Relaxed structures: CuV2O6

Biaxial strain was applied to CuV2O6 in the (001) plane. Positive strain is tensile. The atoms and the rest of the lattice relaxed, so that the only stress is the imposed one.

CuV2O6 (P-1), spin-polarized, relaxed in HSE06:
{"group": "P-1", "cell": {"a": 3.596, "b": 5.068, "c": 6.794, "alpha": 81.13, "beta": 85.99, "gamma": 75.4}, "sites": [["Cu", "1a", 0, 0, 0], ["O", "2i", 0.1026, 0.8124, 0.7707], ["O", "2i", 0.2624, 0.5035, 0.3944], ["O", "2i", 0.2795, 0.2642, 0.8694], ["V", "2i", 0.2216, 0.5193, 0.6839]]}

CuV2O6 (P-1), spin-polarized, relaxed in r2SCAN:
{"group": "P-1", "cell": {"a": 3.592, "b": 4.904, "c": 6.681, "alpha": 77.61, "beta": 86.5, "gamma": 73.86}, "sites": [["Cu", "1a", 0, 0, 0], ["O", "2i", 0.0808, 0.8651, 0.752], ["O", "2i", 0.2734, 0.4687, 0.3986], ["O", "2i", 0.2856, 0.2825, 0.8877], ["V", "2i", 0.2122, 0.548, 0.681]]}

CuV2O6 (P-1), -0.8% biaxial strain in the (001) plane, spin-polarized, relaxed in HSE06:
{"group": "P-1", "cell": {"a": 3.567, "b": 5.022, "c": 6.824, "alpha": 81.03, "beta": 86.17, "gamma": 75.31}, "sites": [["Cu", "1a", 0, 0, 0], ["O", "2i", 0.1001, 0.8188, 0.7681], ["O", "2i", 0.2614, 0.5048, 0.3946], ["O", "2i", 0.2813, 0.2674, 0.8724], ["V", "2i", 0.2211, 0.5212, 0.6844]]}

CuV2O6 (P-1), -0.8% biaxial strain in the (001) plane, spin-polarized, relaxed in PBEsol:
{"group": "P-1", "cell": {"a": 3.559, "b": 4.925, "c": 6.764, "alpha": 80.07, "beta": 86.24, "gamma": 74.81}, "sites": [["Cu", "1a", 0, 0, 0], ["O", "2i", 0.0899, 0.8441, 0.7614], ["O", "2i", 0.2627, 0.5011, 0.3932], ["O", "2i", 0.2811, 0.2729, 0.8848], ["V", "2i", 0.2179, 0.5301, 0.6852]]}

CuV2O6 (P-1), -0.8% biaxial strain in the (001) plane, spin-polarized, relaxed in r2SCAN:
{"group": "P-1", "cell": {"a": 3.563, "b": 4.865, "c": 6.685, "alpha": 76.39, "beta": 86.67, "gamma": 73.87}, "sites": [["Cu", "1a", 0, 0, 0], ["O", "2i", 0.0741, 0.8788, 0.7485], ["O", "2i", 0.28, 0.4493, 0.4047], ["O", "2i", 0.2865, 0.2894, 0.8886], ["V", "2i", 0.2078, 0.5596, 0.6787]]}

CuV2O6 (P-1), -1.6% biaxial strain in the (001) plane, spin-polarized, relaxed in HSE06:
{"group": "P-1", "cell": {"a": 3.539, "b": 4.979, "c": 6.858, "alpha": 81.16, "beta": 86.32, "gamma": 75.3}, "sites": [["Cu", "1a", 0, 0, 0], ["O", "2i", 0.0984, 0.8234, 0.7658], ["O", "2i", 0.2593, 0.5102, 0.3943], ["O", "2i", 0.2821, 0.2705, 0.8754], ["V", "2i", 0.2212, 0.5214, 0.6852]]}

CuV2O6 (P-1), -1.6% biaxial strain in the (001) plane, spin-polarized, relaxed in PBEsol:
{"group": "P-1", "cell": {"a": 3.53, "b": 4.885, "c": 6.805, "alpha": 80.54, "beta": 86.41, "gamma": 74.81}, "sites": [["Cu", "1a", 0, 0, 0], ["O", "2i", 0.0893, 0.8453, 0.7609], ["O", "2i", 0.2587, 0.5113, 0.3924], ["O", "2i", 0.2831, 0.2736, 0.8868], ["V", "2i", 0.2193, 0.5275, 0.6863]]}

CuV2O6 (P-1), -1.6% biaxial strain in the (001) plane, spin-polarized, relaxed in r2SCAN:
{"group": "P-1", "cell": {"a": 3.534, "b": 4.828, "c": 6.686, "alpha": 75.22, "beta": 86.87, "gamma": 73.89}, "sites": [["Cu", "1a", 0, 0, 0], ["O", "2i", 0.0676, 0.8916, 0.7451], ["O", "2i", 0.2859, 0.4315, 0.4114], ["O", "2i", 0.2876, 0.2958, 0.8891], ["V", "2i", 0.2041, 0.5709, 0.676]]}

CuV2O6 (P-1), -2.4% biaxial strain in the (001) plane, spin-polarized, relaxed in HSE06:
{"group": "P-1", "cell": {"a": 3.51, "b": 4.935, "c": 6.897, "alpha": 81.5, "beta": 86.51, "gamma": 75.29}, "sites": [["Cu", "1a", 0, 0, 0], ["O", "2i", 0.0977, 0.8256, 0.7645], ["O", "2i", 0.2557, 0.5191, 0.3938], ["O", "2i", 0.2841, 0.2717, 0.8779], ["V", "2i", 0.2225, 0.5195, 0.6862]]}

CuV2O6 (P-1), -2.4% biaxial strain in the (001) plane, spin-polarized, relaxed in PBEsol:
{"group": "P-1", "cell": {"a": 3.501, "b": 4.845, "c": 6.856, "alpha": 81.36, "beta": 86.58, "gamma": 74.81}, "sites": [["Cu", "1a", 0, 0, 0], ["O", "2i", 0.0896, 0.8433, 0.7613], ["O", "2i", 0.2528, 0.5268, 0.3915], ["O", "2i", 0.2853, 0.2729, 0.8881], ["V", "2i", 0.222, 0.5219, 0.6876]]}

CuV2O6 (P-1), -2.4% biaxial strain in the (001) plane, spin-polarized, relaxed in r2SCAN:
{"group": "P-1", "cell": {"a": 3.506, "b": 4.79, "c": 6.696, "alpha": 74.33, "beta": 87.06, "gamma": 73.91}, "sites": [["Cu", "1a", 0, 0, 0], ["O", "2i", 0.0618, 0.9022, 0.7425], ["O", "2i", 0.2887, 0.301, 0.8892], ["O", "2i", 0.2905, 0.4176, 0.4171], ["V", "2i", 0.2015, 0.5801, 0.6737]]}

CuV2O6 (P-1), -2.4% biaxial strain in the (001) plane, other dimensions held, spin-polarized, relaxed in HSE06:
{"group": "P-1", "cell": {"a": 3.51, "b": 4.944, "c": 6.79, "alpha": 81.3, "beta": 86.09, "gamma": 75.33}, "sites": [["Cu", "1a", 0, 0, 0], ["O", "2i", 0.0977, 0.8331, 0.7597], ["O", "2i", 0.2568, 0.5176, 0.3926], ["O", "2i", 0.2803, 0.2779, 0.8826], ["V", "2i", 0.2203, 0.5233, 0.6865]]}

CuV2O6 (P-1), -2.4% biaxial strain in the (001) plane, other dimensions held, spin-polarized, relaxed in PBEsol:
{"group": "P-1", "cell": {"a": 3.501, "b": 4.847, "c": 6.724, "alpha": 80.24, "beta": 86.17, "gamma": 74.83}, "sites": [["Cu", "1a", 0, 0, 0], ["O", "2i", 0.0884, 0.8571, 0.7543], ["O", "2i", 0.258, 0.5135, 0.3911], ["O", "2i", 0.283, 0.2808, 0.894], ["V", "2i", 0.2175, 0.5319, 0.6874]]}

CuV2O6 (P-1), -2.4% biaxial strain in the (001) plane, other dimensions held, spin-polarized, relaxed in r2SCAN:
{"group": "P-1", "cell": {"a": 3.506, "b": 4.786, "c": 6.676, "alpha": 77.87, "beta": 86.59, "gamma": 73.86}, "sites": [["Cu", "1a", 0, 0, 0], ["O", "2i", 0.0691, 0.8886, 0.7451], ["O", "2i", 0.2779, 0.4551, 0.4029], ["O", "2i", 0.2882, 0.295, 0.8931], ["V", "2i", 0.2082, 0.558, 0.6819]]}
